Crystal record: BaCuSbSe3 (P21/m)

The starting structure is a calculated one from the Alexandria database (agm005033359).

How was it computed?
We optimised the atoms and lattice with plane-wave HSE06 in our DFT code, keeping the symmetry. For comparison we relaxed it with r2SCAN (our DFT code) and the machine-learned potential MACE-MPA-0.

Computing times, on virtual CPUs of a shared AMD EPYC server
Method | k-points | One run
HSE06 (our DFT code) | 3×6×3 | 91 s on 4 CPUs
HSE06 (VASP) | 2×4×2 | not given
r2SCAN (our DFT code) | 3×6×3 | 1.9 min on 1 CPU
HISS (our DFT code) | 2×4×2 | 1.7 min on 2 CPUs
MACE-MPA-0 | n/a | under 1 s on 1 CPU
One run is the wall time to compute the 12-atom cell from scratch, at fixed geometry with those k-points, plus any analysis of its bands, orbitals and charges, which differs between methods. Semilocal runs correct the energies, forces and stresses of HSE06 (VASP) and HISS (our DFT code) for a coarse k-mesh, and a single run's time leaves them out.

Spin-orbit coupling is left out of the properties listed below, though the crystal holds Sb.

What does the calculation predict?
Band gap (eV): HSE06 gives 1.31, r2SCAN gives 0.67
Formation energy (eV/atom): HSE06 gives −0.945, r2SCAN gives −0.948, MACE-MPA-0 gives −0.836
Volume per atom (Å³): HSE06 gives 27.35, r2SCAN gives 27.43, MACE-MPA-0 gives 28.27
Bulk modulus (GPa): MACE-MPA-0 gives 32
Harmonic-mean electron mass (m_e): r2SCAN gives 0.286

In HSE06 the gap is indirect; the valence edge is mainly Cu d and Se p; the conduction edge is mainly Sb p. r2SCAN+D4 in our DFT code has no result, as its dispersion term jumps near this geometry.

What is known of its stability?
At 0 K, PBEsol in our DFT code finds no imaginary vibration at the zone centre.

Where are the atoms?
{"space_group": "P21/m (No. 11)", "abc_angstrom": [8.852, 4.174, 9.194], "angles": [90, 104.93, 90], "sites": [["Cu", "2e", 0.0762, 0.75, 0.5834], ["Se", "2e", 0.8847, 0.25, 0.1321], ["Se", "2e", 0.4457, 0.25, 0.1653], ["Se", "2e", 0.2135, 0.25, 0.5251], ["Sb", "2e", 0.3315, 0.25, 0.8452], ["Ba", "2e", 0.1867, 0.75, 0.2476]]}